Relaxed structures: LaAl2B

In LaAl2B, every B atom was replaced by C or P. Each began in the structure of LaAl2B, and the atoms and the lattice relaxed within its symmetry.

LaAl2C (P6222), held on the lattice of LaAl2B, relaxed in PBE (VASP):
{"group": "P6_222", "cell": {"a": 5.611, "c": 8.26}, "sites": [["Al", "6i", 0.1525, 0.3051, 0], ["C", "3d", 0, 0.5, "1/6"], ["La", "3c", 0, 0.5, "2/3"]]}
